Relaxed structures: W2ReO9

The amount of Ta in W2ReO9 was varied, by putting it in place of one W atom in cells of 36 and 24 atoms. In each cell the atoms and the lattice relaxed.

Ta substituting for W in W2ReO9 (P-3m1), 16.7% Ta, relaxed in PBEsol (VASP):
{"group": "R3", "cell": {"a": 9.32, "c": 19.775}, "sites": [["O", "9b", 0.0008, 0.8295, 0.1678], ["O", "9b", 0.0012, 0.1677, 0.388], ["O", "9b", 0.0014, 0.4979, 0.2786], ["O", "9b", 0.0016, 0.8348, 0.5], ["O", "9b", 0.1611, 0.4938, 0.7204], ["O", "9b", 0.1655, 0.3337, 0.9453], ["O", "9b", 0.1665, 0.4984, 0.3881], ["O", "9b", 0.1666, 0.1644, 0.8334], ["O", "9b", 0.1673, 0.3346, 0.2789], ["Re", "9b", 0.0007, 0.3347, 0.9999], ["Ta", "3a", 0, 0, 0.1117], ["W", "3a", 0, 0, 0.445], ["W", "3a", 0, 0, 0.7774], ["W", "9b", 0.0014, 0.6671, 0.5549]]}

Ta substituting for W in W2ReO9 (P-3m1), 25% Ta, relaxed in PBEsol (VASP):
{"group": "P3m1", "cell": {"a": 5.386, "c": 13.215}, "sites": [["O", "3d", 0.0027, 0.5014, 0.915], ["O", "3d", 0.0034, 0.5017, 0.421], ["O", "3d", 0.1681, 0.3362, 0.5835], ["O", "3d", 0.1703, 0.3406, 0.0785], ["O", "3d", 0.3334, 0.1667, 0.7492], ["O", "3d", 0.3373, 0.1686, 0.2537], ["Re", "1b", "1/3", "2/3", 0.5003], ["Re", "1b", "1/3", "2/3", 0.9991], ["Ta", "1a", 0, 0, 0.1671], ["W", "1a", 0, 0, 0.6671], ["W", "1c", "2/3", "1/3", 0.3322], ["W", "1c", "2/3", "1/3", 0.8321]]}
